Relaxed structures: Zn3P2

In Zn3P2, one Zn atom in 24 (site 3 of 3) was replaced by Se or Bi. All runs used one cell of 40 atoms, in which the atoms and the lattice relaxed.

Se substituting for Zn (site 3 of 3) in Zn3P2 (P42/nmc), 1 in 24, relaxed in r2SCAN:
40
Lattice="8.1019 -0.0684 -0.0684 -0.0686 8.0717 0.0054 -0.0965 0.0078 11.3494" pbc="T T T"
P 6.057 1.976 0.001
Zn 1.616 7.915 1.001
Zn 6.244 7.979 1.215
Zn 1.841 3.98 1.253
Zn 6.232 3.982 1.312
Zn 3.967 2.009 1.713
Zn 3.94 6.002 1.688
P 0.064 3.999 2.728
P 0.065 7.894 2.697
P 4.051 -0.031 2.801
P 4.033 4.009 2.888
Zn 7.976 1.832 3.559
Zn 7.84 5.887 3.902
Zn 2.038 4.13 4.318
Zn 2.236 0.004 4.376
Zn 5.644 7.889 4.414
Zn 5.387 3.829 4.816
P 6.528 1.804 5.368
P 1.942 2.112 5.705
P 6.048 5.94 5.656
P 1.904 6.112 5.693
Se 3.965 2.755 6.631
Zn 3.923 5.949 6.943
Zn -0.07 5.839 7.017
Zn 0.045 2.335 7.072
Zn 6.111 0.16 7.217
Zn 1.974 0.07 7.395
P 4.085 0.012 8.377
P 7.83 3.995 8.528
P 3.727 4.108 8.49
P -0.035 0.009 8.57
Zn 5.787 3.891 9.644
Zn 1.755 3.91 9.72
Zn 4.002 1.643 10.045
Zn 4.041 6.467 10.021
Zn -0.104 6.299 10.145
Zn 7.979 1.625 10.151
P 2.075 5.928 11.211
P 2.024 1.957 11.313
P 5.958 5.931 11.282

Se substituting for Zn (site 3 of 3) in Zn3P2 (P42/nmc), 1 in 24, relaxed in PBEsol:
40
Lattice="8.0313 -0.0506 -0.0567 -0.0507 8.0148 0.004 -0.0803 0.0057 11.2319" pbc="T T T"
P 2.107 1.879 0.003
P 5.998 1.952 0.023
Zn 1.672 7.79 1.039
Zn 1.903 3.944 1.256
Zn 6.179 3.973 1.294
Zn 6.153 7.934 1.259
Zn 3.987 6.039 1.604
Zn 3.985 2.067 1.687
P 0.079 3.929 2.671
P 0.06 7.749 2.681
P 3.973 0.037 2.783
P 4.028 4.074 2.855
Zn 7.993 1.788 3.527
Zn 7.803 5.786 3.941
Zn 2.03 4.133 4.248
Zn 2.158 0.041 4.35
Zn 5.651 7.865 4.328
Zn 5.376 3.846 4.763
P 6.511 1.836 5.306
P 1.908 2.149 5.632
P 5.978 5.946 5.634
P 1.874 6.079 5.645
Se 3.975 2.735 6.546
Zn 3.876 5.891 6.899
Zn -0.078 5.844 6.992
Zn 6.108 0.167 7.098
Zn 0.054 2.299 7.064
Zn 1.991 0.101 7.267
P 4.095 0.047 8.243
P 3.627 4.047 8.437
P 0.01 0.03 8.478
P 7.693 4.003 8.481
Zn 5.669 3.873 9.605
Zn 1.669 3.8 9.675
Zn 4.071 6.381 9.82
Zn 3.969 1.638 9.931
Zn -0.022 6.242 10.03
Zn 7.927 1.644 10.077
P 2.137 5.849 11.047
P 5.962 5.915 11.152

Se substituting for Zn (site 3 of 3) in Zn3P2 (P42/nmc), 1 in 24, relaxed in r2SCAN+SOC:
40
Lattice="8.1013 -0.0683 -0.0682 -0.0685 8.0712 0.0056 -0.0963 0.0081 11.3486" pbc="T T T"
P 6.057 1.976 0.002
Zn 1.615 7.915 1
Zn 6.242 7.979 1.216
Zn 1.841 3.98 1.253
Zn 6.232 3.982 1.312
Zn 3.965 2.009 1.713
Zn 3.938 6.002 1.688
P 0.064 3.998 2.728
P 0.065 7.893 2.697
P 4.05 -0.031 2.801
P 4.033 4.009 2.887
Zn 7.977 1.832 3.559
Zn 7.839 5.886 3.902
Zn 2.038 4.13 4.318
Zn 2.235 0.004 4.375
Zn 5.643 7.889 4.414
Zn 5.388 3.829 4.815
P 6.528 1.804 5.367
P 1.942 2.112 5.704
P 6.047 5.939 5.656
P 1.903 6.112 5.693
Se 3.965 2.755 6.63
Zn 3.922 5.949 6.943
Zn -0.07 5.839 7.017
Zn 0.045 2.335 7.071
Zn 6.111 0.161 7.217
Zn 1.975 0.07 7.394
P 4.086 0.012 8.376
P 7.829 3.995 8.528
P 3.727 4.108 8.49
P -0.034 0.01 8.569
Zn 5.786 3.892 9.644
Zn 1.754 3.91 9.72
Zn 4.002 1.643 10.044
Zn 4.042 6.466 10.021
Zn -0.103 6.299 10.145
Zn 7.978 1.625 10.15
P 2.076 5.928 11.21
P 2.025 1.957 11.312
P 5.959 5.931 11.282

Bi substituting for Zn (site 3 of 3) in Zn3P2 (P42/nmc), 1 in 24, relaxed in r2SCAN:
40
Lattice="8.0994 0 0 0 8.0988 0.0439 0 0.0628 11.529" pbc="T T T"
P 2.054 2.123 0.025
P 6.045 2.123 0.025
P 2.064 6.135 0.071
P 6.035 6.135 0.071
Zn 1.697 0.051 1.208
Zn 6.402 0.051 1.208
Zn 1.745 4.131 1.316
Zn 6.355 4.131 1.316
Zn 4.05 2.066 1.734
Zn 4.05 6.098 1.746
P 0 0.069 2.809
P 4.05 0.023 2.852
P 4.05 4.079 2.916
P 0 4.161 2.856
Zn 0 2.11 3.891
Zn 0 6.154 4.02
Zn 2.284 8.108 4.456
Zn 5.815 8.108 4.456
Zn 2.361 4.028 4.575
Zn 5.738 4.028 4.575
P 1.754 1.966 5.621
P 6.346 1.966 5.621
P 1.976 6.137 5.774
P 6.124 6.137 5.774
Zn 4.05 5.457 6.75
Bi 4.05 2.538 6.884
Zn 0 5.651 7.017
Zn 0 2.172 7.232
Zn 2.035 7.765 7.662
Zn 6.065 7.765 7.662
P 4.05 0.13 8.669
P 0 4.05 8.707
P 0 8.13 8.741
P 4.05 4.465 8.922
Zn 1.982 4.137 9.921
Zn 6.118 4.137 9.921
Zn 0 1.754 10.348
Zn 4.05 1.852 10.274
Zn 4.05 6.466 10.301
Zn 0 6.521 10.472

Bi substituting for Zn (site 3 of 3) in Zn3P2 (P42/nmc), 1 in 24, relaxed in PBEsol:
40
Lattice="8.0516 0 0 0 8.0205 0.062 0 0.0888 11.3859" pbc="T T T"
P 2.058 6.093 0.124
P 5.994 6.093 0.124
Zn 1.721 0.078 1.236
Zn 6.33 0.078 1.236
Zn 1.78 4.054 1.336
Zn 6.272 4.054 1.336
Zn 4.026 1.916 1.605
Zn 4.026 5.884 1.746
P 0 0.145 2.803
P 4.026 7.92 2.848
P 4.026 3.859 2.898
P 0 4.171 2.86
Zn 0 2.14 3.947
Zn 0 6.156 4.043
Zn 2.239 7.932 4.375
Zn 5.813 7.932 4.375
Zn 2.256 3.939 4.47
Zn 5.796 3.939 4.47
P 1.769 1.84 5.604
P 6.282 1.84 5.604
P 1.966 5.979 5.703
P 6.085 5.979 5.703
Bi 4.026 2.683 6.782
Zn 4.026 5.709 6.858
Zn 0 5.727 7.022
Zn 0 2.143 7.177
Zn 2 7.898 7.422
Zn 6.052 7.898 7.422
P 4.026 0.165 8.477
P 0 4.015 8.622
P 0 7.979 8.63
P 4.026 4.477 8.881
Zn 1.945 4.216 9.867
Zn 6.107 4.216 9.867
Zn 4.026 1.964 10.048
Zn 0 1.781 10.144
Zn 4.026 6.517 10.213
Zn 0 6.436 10.384
P 2.037 2.179 11.378
P 6.015 2.179 11.378

Bi substituting for Zn (site 3 of 3) in Zn3P2 (P42/nmc), 1 in 24, relaxed in r2SCAN+SOC:
40
Lattice="8.1006 0 0 0 8.0905 0.0625 0 0.0893 11.5275" pbc="T T T"
P 2.056 2.113 0.027
P 6.045 2.113 0.027
P 2.065 6.127 0.096
P 6.036 6.127 0.096
Zn 1.709 0.049 1.218
Zn 6.392 0.049 1.218
Zn 1.738 4.116 1.315
Zn 6.362 4.116 1.315
Zn 4.05 2.067 1.737
Zn 4.05 6.08 1.772
P 0 0.052 2.803
P 0 4.14 2.879
P 4.05 4.065 2.947
P 4.05 8.111 2.916
Zn 0 2.075 3.904
Zn 0 6.142 4.047
Zn 2.285 4.025 4.532
Zn 5.815 4.025 4.532
Zn 2.29 8.09 4.482
Zn 5.81 8.09 4.482
P 1.746 1.955 5.63
P 6.354 1.955 5.63
P 1.979 6.12 5.793
P 6.122 6.12 5.793
Zn 4.05 5.525 6.809
Bi 4.05 2.602 6.851
Zn 0 5.695 7.055
Zn 0 2.194 7.242
Zn 2.032 7.836 7.649
Zn 6.068 7.836 7.649
P 4.05 0.154 8.661
P 0 4.063 8.72
P 0 8.131 8.758
P 4.05 4.496 8.951
Zn 1.98 4.166 9.93
Zn 6.121 4.166 9.93
Zn 4.05 1.9 10.248
Zn 0 1.783 10.339
Zn 4.05 6.494 10.319
Zn 0 6.545 10.503
